Tetragonal Sc2TiGaO from first principles

Sc2TiGaO was modelled from Sc2TiAlO (P4/mmm) by replacing Al by Ga.

Structure relaxed by r2SCAN in our DFT code. Also run on that structure: LDA+U+SOC (VASP; U = 3 eV on Ti d). Relaxed separately: the hybrid HSE06 (our DFT code) and PBEsol (our DFT code).

Computing times, on virtual CPUs of a shared AMD EPYC server
Method | k-points | One run
r2SCAN (our DFT code) | 9×9×10 | 45 s on 1 CPU
r2SCAN (VASP) | 9×9×10 | not given
PBEsol (our DFT code) | 9×9×10 | 36 s on 1 CPU
LDA+U+SOC (VASP) | 9×9×10 | not given
r2SCAN+D3(BJ) (our DFT code) | 9×9×10 | 74 s on 2 CPUs
TM (VASP) | 9×9×10 | not given
HSE06 (our DFT code) | 7×7×8 | 49 s on 6 CPUs
PBEsol+DMFT (w2dynamics) | 12×10×10 | not given
One run is the wall time to compute the 5-atom cell from scratch, at fixed geometry with those k-points, plus any analysis of its bands, orbitals and charges, which differs between methods. DMFT's k-points and times are for primitive cells, which can have fewer atoms, and one run covers its bands and all the iterations of its loop.

r2SCAN tends to overstate a metal's moments. HSE06 tends to make a metal's bands too wide and its moments too large, so a GGA is often nearer to measurement. The density of states is a broadened average over interpolated bands, and can be 20% or more from the value at the Fermi level itself. The spins were started parallel, and another order may lie lower.

The crystal is tetragonal (P4/mmm). Its primitive cell in JSON:
{"lattice_angstrom": [[4.4021, 0.0, 0.0], [0.0, 4.4021, 0.0], [0.0, 0.0, 4.02]], "species": ["O", "Ga", "Sc", "Sc", "Ti"], "fractional": [[0.0, 0.0, 0.5], [0.5, 0.5, 0.0], [0.0, 0.5, 0.5], [0.5, 0.0, 0.5], [0.0, 0.0, 0.0]]}

Property | Method and value
Formation energy (eV/atom) | r2SCAN gives −1.536, HSE06 gives −1.470, PBEsol gives −1.501
Spin moment per atom (μB) | r2SCAN gives 0.22, HSE06 gives 0.32, PBEsol gives 0.03, LDA+U+SOC gives 0.17
Volume per atom (Å³) | r2SCAN gives 15.58, HSE06 gives 15.68, PBEsol gives 15.07
Bulk modulus (GPa) | HSE06 gives 113, PBEsol gives 127
Density of states at E_F (states/eV per atom) | r2SCAN gives 0.65, HSE06 gives 0.46, PBEsol gives 0.74, LDA+U+SOC gives 0.59
Shear modulus (GPa) | HSE06 gives 66, PBEsol gives 69

It has no band gap in r2SCAN, and the states at the Fermi level are mainly Sc d and Ti d. It has none in HSE06 either. OFR2 in the program VASP has no result, as it failed a test of convergence. Dynamical mean-field theory (PBEsol+DMFT in w2dynamics; U = 4.6 eV and J = 0.57 eV on Ti d; a static U of 8 eV on O p) describes the paramagnet at 600 K. Such results depend on U and J, and some true Mott insulators stay metals. The paramagnet is a Fermi liquid. It has a mass enhancement of 1.4 and no large unscreened d moment.

At 0 K, PBEsol finds no imaginary vibration at the zone centre.